Ba4Pd5Rh3Cd4 (Cm)

This crystal was derived from BaPd2Ga (Pmmn) by replacing Ga by Cd, then replacing 37.5% of the Pd by Rh in an ordered pattern.

We optimised the atoms and lattice with plane-wave r2SCAN in our DFT code, keeping the symmetry. We then ran the hybrid HSE06 (our DFT code) on the result. For comparison we relaxed it with PBEsol (our DFT code).

Computing times, on virtual CPUs of a shared AMD EPYC server
Method | k-points | One run
r2SCAN (our DFT code) | 5×5×5 | 4.1 min on 2 CPUs
r2SCAN (VASP) | 5×5×5 | not given
PBEsol (our DFT code) | 5×5×5 | 2.9 min on 2 CPUs
r2SCAN+D3(BJ) (our DFT code) | 5×5×5 | 3.9 min on 2 CPUs
HSE06 (our DFT code) | 5×5×5 | 2.8 min on 16 CPUs
One run is the wall time to compute the 16-atom cell from scratch, at fixed geometry with those k-points, plus any analysis of its bands, orbitals and charges, which differs between methods.

HSE06 tends to make a metal's bands too wide and its moments too large, so a GGA is often nearer to measurement. The density of states is a broadened average over interpolated bands, and can be 20% or more from the value at the Fermi level itself.

The crystal is monoclinic (Cm). Its primitive cell in extended XYZ format, in Å:
16
Lattice="-4.6328 0.025 -5.856 4.6328 0.025 -5.856 4.6328 -7.5181 0.0306" pbc="T T T"
Cd -2.316 -0.001 -3.712
Cd 2.316 -0.001 -3.712
Cd 4.633 -3.723 -7.934
Cd 0 -3.716 -7.972
Rh 2.32 -5.136 -2.39
Rh 2.313 -5.111 -8.246
Rh 0 -1.383 -3.449
Pd 4.633 -6.045 -9.36
Pd 4.633 -6.082 -3.515
Pd 2.306 -2.323 -2.282
Pd 2.327 -2.298 -8.138
Pd 0 -1.4 -9.426
Ba 2.278 -3.782 -5.059
Ba 2.355 -3.757 -10.915
Ba 0 0.027 -6.609
Ba 4.633 -7.493 -0.764

Property | r2SCAN | HSE06 | PBEsol
Formation energy (eV/atom) | −0.388 | n/a | −0.300
Volume per atom (Å³) | 25.49 | n/a | 24.57
Density of states within 0.4 eV of E_F (states/eV per atom) | 0.55 | 0.40 | 0.60

It has no band gap in r2SCAN. It has none in HSE06 either.

At 0 K, PBEsol finds no imaginary vibration at the zone centre. Its r2SCAN energy of mixing from BaPd2Cd and BaRh2Cd in the Pmmn structure is +29 meV/atom.